Trigonal ZrNb2SiC4 from first principles

ZrNb2SiC4 was derived from ZrMo2SiC4 (P3m1; itself made from SiC by substitution) by replacing Mo by Nb.

How was it computed?
Structure relaxed by r2SCAN in the program VASP. Relaxed separately: PBEsol (VASP), the machine-learned potential MACE-MPA-0 and MS-PBEl (VASP).

Computing times, on virtual CPUs of a shared Intel Xeon server
Method | k-points | One run
r2SCAN (VASP) | 12×12×4 | not given
r2SCAN (GPAW) | 12×12×4 | 2.1 min on 6 CPUs
PBEsol (VASP) | 12×12×4 | not given
r2SCAN+SOC (VASP) | 12×12×4 | not given
MS-PBEl (VASP) | 12×12×4 | not given
MS2 (VASP) | 12×12×4 | not given
HSE12s (VASP) | 10×10×4 | not given
HSE06 (VASP) | 10×10×4 | not given
MACE-MPA-0 | n/a | under 1 s on 1 CPU
One run is the wall time to compute the 8-atom cell from scratch, at fixed geometry with those k-points, plus any analysis of its bands, orbitals and charges, which differs between methods. HSE06 (VASP) takes its exact exchange from every second k-point along each axis.

The formation energy's elemental references include diamond-cubic C. MS-PBEl is a meta-GGA “made simple”, meant for molecules on metals. The density of states is a broadened average over interpolated bands, and can be 20% or more from the value at the Fermi level itself.

Where are the atoms?
The crystal is trigonal (P3m1). Its primitive cell in extended XYZ format, in Å:
8
Lattice="0 -2.9452 1.7004 0 2.9452 1.7004 -10.9929 0 0" pbc="T T T"
C -8.497 0 0
C -2.639 -0.982 1.7
C -5.419 0.982 1.7
C -10.862 0.982 1.7
Si -10.338 0 0
Zr -7.706 0.982 1.7
Nb -4.738 -0.982 1.7
Nb -2.04 0.982 1.7

What does the calculation predict?
Property | Method and value
Formation energy (eV/atom) | r2SCAN gives −0.135, PBEsol gives 0.020, MACE-MPA-0 gives −0.019, MS-PBEl gives 0.012
Volume per atom (Å³) | r2SCAN gives 13.76, PBEsol gives 13.51, MACE-MPA-0 gives 13.72, MS-PBEl gives 13.79
Bulk modulus (GPa) | MACE-MPA-0 gives 160
Density of states at E_F (states/eV per atom) | r2SCAN gives 0.18, PBEsol gives 0.21, MS-PBEl gives 0.19

It has no band gap in r2SCAN, and the states at the Fermi level are mainly Nb d. It has none in HSE12s or HSE06 either.

What is known of its stability?
At 0 K, MACE-MPA-0 finds no imaginary vibration in a supercell of 32 atoms.